Crystal record: CoIn2TiO6 (P-6m2)

The starting structure is that of InFeO3 (P6_3/mmc), with Fe replaced by equal parts of Co and Ti in one ordered arrangement.

Method
We optimised the atoms and lattice with plane-wave LDA in VASP, keeping the symmetry. For comparison we relaxed it with the machine-learned potential PET-OMat-S.

Computing times, on virtual CPUs of a shared server
Method | k-points | One run
LDA (VASP) | 10×10×3 | 4.4 min on 2 CPUs
PET-OMat-S | n/a | under 1 s on 1 CPU
One run is the wall time to compute the 10-atom cell from scratch, at fixed geometry with those k-points, plus any analysis of its bands, orbitals and charges, which differs between methods.

The density of states is a broadened average over interpolated bands, and can be 20% or more from the value at the Fermi level itself. LDA often misses the gap of magnetic compounds like this one. The spins were started parallel, and another order may lie lower.

Structure
data_CoIn2TiO6
_symmetry_space_group_name_H-M 'P-6m2'
_symmetry_Int_Tables_number 187
_cell_length_a 3.306
_cell_length_b 3.306
_cell_length_c 11.763
_cell_angle_alpha 90
_cell_angle_beta 90
_cell_angle_gamma 120
loop_
_atom_site_label
_atom_site_fract_x
_atom_site_fract_y
_atom_site_fract_z
O1 0.6667 0.3333 0.5
O2 0.6667 0.3333 0
O3 0.3333 0.6667 0.159
O4 0 0 0.3353
Ti1 0 0 0.5
Co1 0.3333 0.6667 0
In1 0.6667 0.3333 0.2359

Stability
At 0 K, PET-OMat-S finds it unstable, with imaginary vibration in a supercell of 40 atoms (down to 482i cm⁻¹).

Properties
Property | Method and value
Formation energy (eV/atom) | LDA gives −2.115
Spin moment per atom (μB) | LDA gives 0.09
Volume per atom (Å³) | LDA gives 11.13, PET-OMat-S gives 12.38
Bulk modulus (GPa) | PET-OMat-S gives 144
Density of states at E_F (states/eV per atom) | LDA gives 0.37

It has no band gap in LDA, and the states at the Fermi level are mainly Co d.